Relaxed structures: CoCu2

Films of CoCu2 with (111) faces were cut to different thicknesses. Each has the bulk's composition, and bare surfaces. The in-plane lattice was held at the bulk's, and all atoms relaxed.

CoCu2 (Fm-3m), spin-polarized, relaxed in PBEsol (GPAW):
{"group": "Fm-3m", "cell": {"a": 5.434}, "sites": [["Co", "4a", 0, 0, 0], ["Cu", "8c", 0.25, 0.25, 0.25]]}

The (111) surface of CoCu2 (Fm-3m), 6.3 Å film, spin-polarized, relaxed in PBEsol (GPAW):
6
Lattice="3.8423 0 0 -1.9211 3.3275 0 0 0 17.695" pbc="T T F"
Co 1.921 1.109 6.927
Cu 0 0 7.53
Cu 0 2.218 8.301
Cu 1.921 1.109 9.394
Cu 0 0 10.165
Co 0 2.218 10.768

The (111) surface of CoCu2 (Fm-3m), 9.4 Å film, spin-polarized, relaxed in PBEsol (GPAW):
9
Lattice="3.8423 0 0 -1.9211 3.3275 0 0 0 20.8249" pbc="T T F"
Cu 0 0 6.735
Co 1.921 1.109 7.224
Cu 0 2.218 8.055
Cu 1.921 1.109 9.59
Co 0 2.218 10.412
Cu 0 0 11.235
Cu 0 2.218 12.769
Co 0 0 13.601
Cu 1.921 1.109 14.09

The (111) surface of CoCu2 (Fm-3m), 12.5 Å film, spin-polarized, relaxed in PBEsol (GPAW):
12
Lattice="3.8423 0 0 -1.9211 3.3275 0 0 0 23.9549" pbc="T T F"
Cu 0 0 6.748
Co 1.921 1.109 7.225
Cu 0 2.218 8.062
Cu 1.921 1.109 9.586
Co 0 2.218 10.416
Cu 0 0 11.18
Cu 0 2.218 12.775
Co 0 0 13.539
Cu 1.921 1.109 14.369
Cu 0 0 15.893
Co 1.921 1.109 16.73
Cu 0 2.218 17.207

The (111) surface of CoCu2 (Fm-3m), 15.6 Å film, spin-polarized, relaxed in PBEsol (GPAW):
15
Lattice="3.8423 0 0 -1.9211 3.3275 0 0 0 27.0849" pbc="T T F"
Cu 0 0 6.736
Co 1.921 1.109 7.216
Cu 0 2.218 8.054
Cu 1.921 1.109 9.579
Co 0 2.218 10.408
Cu 0 0 11.183
Cu 0 2.218 12.763
Co 0 0 13.542
Cu 1.921 1.109 14.322
Cu 0 0 15.902
Co 1.921 1.109 16.677
Cu 0 2.218 17.506
Cu 1.921 1.109 19.031
Co 0 2.218 19.869
Cu 0 0 20.349
